Pt7Te (Fm-3m)

Pt7Te was built from Pd7Te (Fm-3m) by replacing Pd by Pt.

The DFT code relaxed the cell in PBEsol, with the DFT code's soft PAW datasets, plane waves to 420 eV, Gaussian smearing of 0.1 eV. A copy was also relaxed with the machine-learned potential PET-MAD-S 1.6.

Computing times, on virtual CPUs of a shared AMD EPYC server
Method | k-points | One run
PBEsol | 8×8×8 | 16 s on 1 CPU
r2SCAN | 8×8×8 | 36 s on 1 CPU
HSE06 | 7×7×7 | 37 s on 8 CPUs
HSE12 | 7×7×7 | 31 s on 8 CPUs
PET-MAD-S 1.6 | n/a | under 1 s on 1 CPU
One run is the wall time to compute the 8-atom cell from scratch, at fixed geometry with those k-points, plus any analysis of its bands, orbitals and charges, which differs between methods.

The resistivity is only the part that phonons cause in a perfect, ordered crystal, by the Boltzmann equation with harmonic phonons and no thermal expansion. In tests, half of 74 compounds measured 1.1 to 2 times r2SCAN's value, or 1.2 to 2.1 times PBEsol's, in part from their defects. A quarter measured more, carbides often several times as much, and a few about a third less than was computed. Spin-orbit coupling is left out, and can matter with Pt: in tests with Ta, W, Re, Ir and Pt, leaving it out put the resistivity 4 to 36% low. With a mean free path under about 3 nm a real metal's resistivity begins to saturate. That is left out, and may be why PBEsol puts titanium's and vanadium's about 25% high.

The crystal is cubic, Fm-3m (No. 225), with a = 7.969 Å. Its sites are Pt 4a (0, 0, 0), 24d (0, 1/4, 1/4); Te 4b (0, 0, 1/2).

Method | Formation energy (eV/atom) | Volume per atom (Å³) | Resistivity from phonons at 300 K (mean over directions), in μΩ cm | Bulk modulus (GPa)
PBEsol | 0.048 | 15.82 | 66.3 | 245
PET-MAD-S 1.6 | 0.029 | 16.07 | n/a | 205

It has no band gap in PBEsol, and the states at the Fermi level are mainly Pt d. It has none in HSE06 or HSE12 either. The tight-binding model GFN1-xTB disagrees on the volume per atom, giving 17.33 Å³.

At 0 K, PBEsol finds no imaginary vibration in a supercell of 64 atoms, though r2SCAN in a DFT program finds an imaginary vibration in a supercell of 64 atoms, which may only come from too few k-points. In PBEsol it is unstable against its elements.